Crystal record: Cs3RbWSeO6 (P3)

Cs3RbWSeO6 was modelled from Cs4WTeO6 (P3; itself made from Cs2TeO3 by substitution) by replacing Te by Se, then replacing 25% of the Cs by Rb in an ordered pattern.

The geometry is from LDA (VASP, 520 eV cutoff) under symmetry constraints. Single-point runs followed with LAK (VASP). Values from the machine-learned potential PET-OMat-S+D3(BJ) follow a separate relaxation.

Computing times, on virtual CPUs of a shared server
Method | k-points | One run
LDA (VASP) | 4×4×3 | 2.7 min on 1 CPU
LAK (VASP) | 4×4×3 | 6.8 min on 1 CPU
PET-OMat-S+D3(BJ) | n/a | under 1 s on 1 CPU
One run is the wall time to compute the 12-atom cell from scratch, at fixed geometry with those k-points, plus any analysis of its bands, orbitals and charges, which differs between methods.

Spin-orbit coupling is left out of the properties listed below, though the crystal holds W.

Band gap (eV): LDA gives 2.16, LAK gives 2.80
Formation energy (eV/atom): LDA gives −1.868
Volume per atom (Å³): LDA gives 23.27, PET-OMat-S+D3(BJ) gives 25.76
Bulk modulus (GPa): PET-OMat-S+D3(BJ) gives 21

In LDA the gap is nearly direct; the valence edge is mainly W d and W s; the conduction edge is mainly W d and O p.

At 0 K, PET-OMat-S+D3(BJ) finds no imaginary vibration in a supercell of 48 atoms.

The crystal is trigonal (P3). Its primitive cell in POSCAR format:
Cs3RbWSeO6
1.0
5.6102 3.239 0
-5.6102 3.239 0
0 0 7.6825
O Se Rb Cs W
6 1 1 3 1
Direct
0.4426 0.4152 0.7747
0.7252 0.8578 0.2641
0.1422 0.8674 0.2641
0.1326 0.2748 0.2641
0.5848 0.0274 0.7747
0.9726 0.5574 0.7747
0 0 0.1675
0.3333 0.6667 0.0176
0 0 0.6378
0.6667 0.3333 0.2776
0.3333 0.6667 0.5013
0.6667 0.3333 0.7819

Cs has 6 O at 2.86 to 3.29 Å; Rb has 6 O at 2.79 to 2.90 Å; W has 3 O at 1.78 Å.